Relaxed structures: HfMn2AsP

The As and P atoms of HfMn2AsP were arranged in different patterns on the sites that they share. All patterns used one cell of 10 atoms with 4 of these sites, and the atoms and the lattice relaxed.

HfMn2AsP (P4/mmm), relaxed in r2SCAN (VASP):
{"group": "P4/mmm", "cell": {"a": 3.89, "c": 9.097}, "sites": [["As", "2g", 0, 0, 0.3644], ["Hf", "1a", 0, 0, 0], ["Hf", "1d", 0.5, 0.5, 0.5], ["Mn", "4i", 0, 0.5, 0.2373], ["P", "2h", 0.5, 0.5, 0.1249]]}

HfMn2AsP (P4/mmm), relaxed in PBEsol (VASP):
{"group": "P4/mmm", "cell": {"a": 3.855, "c": 9.165}, "sites": [["As", "2g", 0, 0, 0.3658], ["Hf", "1a", 0, 0, 0], ["Hf", "1d", 0.5, 0.5, 0.5], ["Mn", "4i", 0, 0.5, 0.2365], ["P", "2h", 0.5, 0.5, 0.1236]]}

HfMn2AsP (I4mm), relaxed in r2SCAN (VASP):
{"group": "I4mm", "cell": {"a": 3.892, "c": 9.085}, "sites": [["As", "2a", 0, 0, 0.3691], ["Hf", "2a", 0, 0, 0.9984], ["Mn", "4b", 0, 0.5, 0.2372], ["P", "2a", 0, 0, 0.6314]]}

HfMn2AsP (I4mm), relaxed in PBEsol (VASP):
{"group": "I4mm", "cell": {"a": 3.865, "c": 9.119}, "sites": [["As", "2a", 0, 0, 0.37], ["Hf", "2a", 0, 0, 0.9988], ["Mn", "4b", 0, 0.5, 0.2371], ["P", "2a", 0, 0, 0.6303]]}

HfMn2AsP (P4/nmm), spin-polarized, relaxed in PBEsol (VASP):
{"group": "P4/nmm", "origin": 2, "cell": {"a": 3.799, "c": 9.494}, "sites": [["As", "2c", 0.25, 0.25, 0.8599], ["Hf", "2c", 0.25, 0.25, 0.2736], ["Mn", "2a", 0.25, 0.75, 0], ["Mn", "2b", 0.25, 0.75, 0.5], ["P", "2c", 0.25, 0.25, 0.6096]]}
